Relaxed structures: Na6OTe2

Films of Na6OTe2 with (10-10) faces were cut to different thicknesses. Each has the bulk's composition, and bare surfaces. Indices refer to the conventional cell of the ordered crystal (P-3m1). The in-plane lattice was held at the bulk's, and all atoms relaxed.

Na6OTe2 (P-3m1), relaxed in HSE06:
{"group": "P-3m1", "cell": {"a": 6.822, "c": 5.207}, "sites": [["Na", "6i", 0.1662, 0.3325, 0.7819], ["O", "1a", 0, 0, 0], ["Te", "2d", "1/3", "2/3", 0.2801]]}

Na6OTe2 (P-3m1), relaxed in r2SCAN+D4:
{"group": "P-3m1", "cell": {"a": 6.793, "c": 5.181}, "sites": [["Na", "6i", 0.1666, 0.3332, 0.7805], ["O", "1a", 0, 0, 0], ["Te", "2d", "1/3", "2/3", 0.2783]]}

The (10-10) surface of Na6OTe2 (P-3m1), 5.9 Å film, relaxed in HSE06:
9
Lattice="6.8217 0 0 0 5.205 0 0 0 16.9211" pbc="T T F"
Te 0 3.726 6.49
Na 3.411 4.078 6.524
Na 1.516 1.129 7.595
Na 5.306 1.129 7.595
O 3.411 0 8.461
Na 1.516 4.076 9.326
Na 5.306 4.076 9.326
Na 3.411 1.127 10.397
Te 0 1.478 10.431

The (10-10) surface of Na6OTe2 (P-3m1), 5.9 Å film, relaxed in PBEsol:
9
Lattice="6.7915 0 0 0 5.189 0 0 0 16.9211" pbc="T T F"
Te 0 3.723 6.498
Na 3.396 4.05 6.52
Na 1.511 1.137 7.592
Na 5.28 1.137 7.592
O 3.396 0 8.461
Na 1.511 4.052 9.329
Na 5.28 4.052 9.329
Na 3.396 1.139 10.401
Te 0 1.466 10.423

The (10-10) surface of Na6OTe2 (P-3m1), 5.9 Å film, relaxed in r2SCAN:
9
Lattice="6.8138 0 0 0 5.1995 0 0 0 16.9211" pbc="T T F"
Te 0 3.73 6.494
Na 3.407 4.073 6.51
Na 1.516 1.131 7.594
Na 5.297 1.131 7.594
O 3.407 0 8.461
Na 1.516 4.069 9.327
Na 5.297 4.069 9.327
Na 3.407 1.127 10.411
Te 0 1.47 10.427

The (10-10) surface of Na6OTe2 (P-3m1), 5.9 Å film, relaxed in r2SCAN+D4:
9
Lattice="6.7925 0 0 0 5.1818 0 0 0 16.9211" pbc="T T F"
Te 0 3.717 6.493
Na 3.396 4.058 6.506
Na 1.513 1.129 7.594
Na 5.28 1.129 7.594
O 3.396 0 8.461
Na 1.513 4.053 9.327
Na 5.28 4.053 9.327
Na 3.396 1.123 10.415
Te 0 1.465 10.428

The (10-10) surface of Na6OTe2 (P-3m1), 11.8 Å film, relaxed in HSE06:
18
Lattice="6.8217 0 0 0 5.205 0 0 0 22.8027" pbc="T T F"
Na 3.411 4.11 6.51
Te 0 3.723 6.639
Na 1.523 1.152 7.579
Na 5.299 1.152 7.579
O 3.411 0.163 8.334
Na 1.712 4.105 9.422
Na 5.11 4.105 9.422
Na 3.411 1.187 10.382
Te 0 1.428 10.547
Te 3.411 3.777 12.256
Na 0 4.018 12.421
Na 1.699 1.1 13.381
Na 5.123 1.1 13.381
O 0 5.042 14.469
Na 1.888 4.053 15.224
Na 4.934 4.053 15.224
Te 3.411 1.482 16.163
Na 0 1.095 16.292

The (10-10) surface of Na6OTe2 (P-3m1), 11.8 Å film, relaxed in PBEsol:
18
Lattice="6.7915 0 0 0 5.189 0 0 0 22.8027" pbc="T T F"
Na 3.396 4.068 6.519
Te 0 3.713 6.66
Na 1.518 1.15 7.585
Na 5.273 1.15 7.585
O 3.396 0.145 8.346
Na 1.7 4.072 9.432
Na 5.092 4.072 9.432
Na 3.396 1.186 10.388
Te 0 1.422 10.546
Te 3.396 3.767 12.257
Na 0 4.003 12.414
Na 1.696 1.117 13.37
Na 5.095 1.117 13.37
O 0 5.044 14.457
Na 1.878 4.039 15.217
Na 4.914 4.039 15.217
Te 3.396 1.476 16.143
Na 0 1.121 16.284

The (10-10) surface of Na6OTe2 (P-3m1), 11.8 Å film, relaxed in r2SCAN:
18
Lattice="6.8138 0 0 0 5.1995 0 0 0 22.8027" pbc="T T F"
Na 3.407 4.102 6.501
Te 0 3.726 6.643
Na 1.52 1.151 7.582
Na 5.294 1.151 7.582
O 3.407 0.156 8.341
Na 1.71 4.094 9.423
Na 5.104 4.094 9.423
Na 3.407 1.187 10.387
Te 0 1.42 10.543
Te 3.407 3.78 12.26
Na 0 4.012 12.416
Na 1.697 1.106 13.38
Na 5.117 1.106 13.38
O 0 5.043 14.461
Na 1.887 4.048 15.221
Na 4.927 4.048 15.221
Te 3.407 1.474 16.159
Na 0 1.097 16.302

The (10-10) surface of Na6OTe2 (P-3m1), 11.8 Å film, relaxed in r2SCAN+D4:
18
Lattice="6.7925 0 0 0 5.1818 0 0 0 22.8027" pbc="T T F"
Na 3.396 4.084 6.503
Te 0 3.712 6.648
Na 1.515 1.147 7.587
Na 5.277 1.147 7.587
O 3.396 0.152 8.347
Na 1.704 4.075 9.427
Na 5.088 4.075 9.427
Na 3.396 1.183 10.39
Te 0 1.415 10.544
Te 3.396 3.766 12.259
Na 0 3.999 12.413
Na 1.692 1.107 13.376
Na 5.1 1.107 13.376
O 0 5.029 14.456
Na 1.881 4.035 15.216
Na 4.912 4.035 15.216
Te 3.396 1.47 16.155
Na 0 1.097 16.3

The (10-10) surface of Na6OTe2 (P-3m1), 17.6 Å film, relaxed in HSE06:
27
Lattice="6.8217 0 0 0 5.205 0 0 0 28.6843" pbc="T T F"
Na 3.411 4.098 6.491
Te 0 3.714 6.603
Na 1.523 1.137 7.558
Na 5.299 1.137 7.558
O 3.411 0.136 8.331
Na 1.705 4.089 9.397
Na 5.117 4.089 9.397
Na 3.411 1.169 10.376
Te 0 1.442 10.486
Te 3.411 3.756 12.339
Na 0 4.06 12.387
Na 1.695 1.131 13.349
Na 5.127 1.131 13.349
O 0 0 14.342
Na 1.695 4.074 15.335
Na 5.127 4.074 15.335
Na 0 1.144 16.297
Te 3.411 1.449 16.345
Te 0 3.763 18.198
Na 3.411 4.036 18.309
Na 1.705 1.116 19.287
Na 5.117 1.116 19.287
O 3.411 5.069 20.353
Na 1.523 4.067 21.126
Na 5.299 4.067 21.126
Te 0 1.491 22.082
Na 3.411 1.107 22.193

The (10-10) surface of Na6OTe2 (P-3m1), 17.6 Å film, relaxed in PBEsol:
27
Lattice="6.7915 0 0 0 5.189 0 0 0 28.6843" pbc="T T F"
Na 3.396 4.053 6.513
Te 0 3.7 6.64
Na 1.518 1.131 7.579
Na 5.273 1.131 7.579
O 3.396 0.116 8.356
Na 1.694 4.052 9.422
Na 5.098 4.052 9.422
Na 3.396 1.165 10.395
Te 0 1.428 10.502
Te 3.396 3.745 12.349
Na 0 4.034 12.392
Na 1.692 1.139 13.352
Na 5.1 1.139 13.352
O 0 0 14.342
Na 1.692 4.05 15.332
Na 5.1 4.05 15.332
Na 0 1.155 16.292
Te 3.396 1.444 16.335
Te 0 3.761 18.183
Na 3.396 4.024 18.289
Na 1.694 1.137 19.262
Na 5.098 1.137 19.262
O 3.396 5.073 20.329
Na 1.518 4.058 21.105
Na 5.273 4.058 21.105
Te 0 1.489 22.044
Na 3.396 1.136 22.171

The (10-10) surface of Na6OTe2 (P-3m1), 17.6 Å film, relaxed in r2SCAN:
27
Lattice="6.8138 0 0 0 5.1995 0 0 0 28.6843" pbc="T T F"
Na 3.407 4.085 6.486
Te 0 3.712 6.612
Na 1.52 1.132 7.565
Na 5.293 1.132 7.565
O 3.407 0.126 8.342
Na 1.703 4.074 9.404
Na 5.11 4.074 9.404
Na 3.407 1.166 10.384
Te 0 1.429 10.49
Te 3.407 3.759 12.344
Na 0 4.051 12.388
Na 1.695 1.134 13.35
Na 5.118 1.134 13.35
O 0 0 14.342
Na 1.695 4.066 15.334
Na 5.118 4.066 15.334
Na 0 1.149 16.297
Te 3.407 1.44 16.34
Te 0 3.77 18.195
Na 3.407 4.034 18.3
Na 1.703 1.125 19.28
Na 5.11 1.125 19.28
O 3.407 5.073 20.342
Na 1.52 4.067 21.119
Na 5.293 4.067 21.119
Te 0 1.487 22.072
Na 3.407 1.114 22.198

The (10-10) surface of Na6OTe2 (P-3m1), 17.6 Å film, relaxed in r2SCAN+D4:
27
Lattice="6.7925 0 0 0 5.1818 0 0 0 28.6843" pbc="T T F"
Na 3.396 4.075 6.497
Te 0 3.705 6.626
Na 1.516 1.135 7.579
Na 5.277 1.135 7.579
O 3.396 0.129 8.356
Na 1.698 4.061 9.416
Na 5.095 4.061 9.416
Na 3.396 1.167 10.396
Te 0 1.428 10.5
Te 3.396 3.748 12.351
Na 0 4.037 12.391
Na 1.692 1.134 13.354
Na 5.101 1.134 13.354
O 0 0 14.342
Na 1.692 4.048 15.33
Na 5.101 4.048 15.33
Na 0 1.145 16.293
Te 3.396 1.433 16.334
Te 0 3.754 18.184
Na 3.396 4.015 18.288
Na 1.698 1.12 19.268
Na 5.095 1.12 19.268
O 3.396 5.053 20.328
Na 1.516 4.047 21.105
Na 5.277 4.047 21.105
Te 0 1.477 22.059
Na 3.396 1.107 22.188
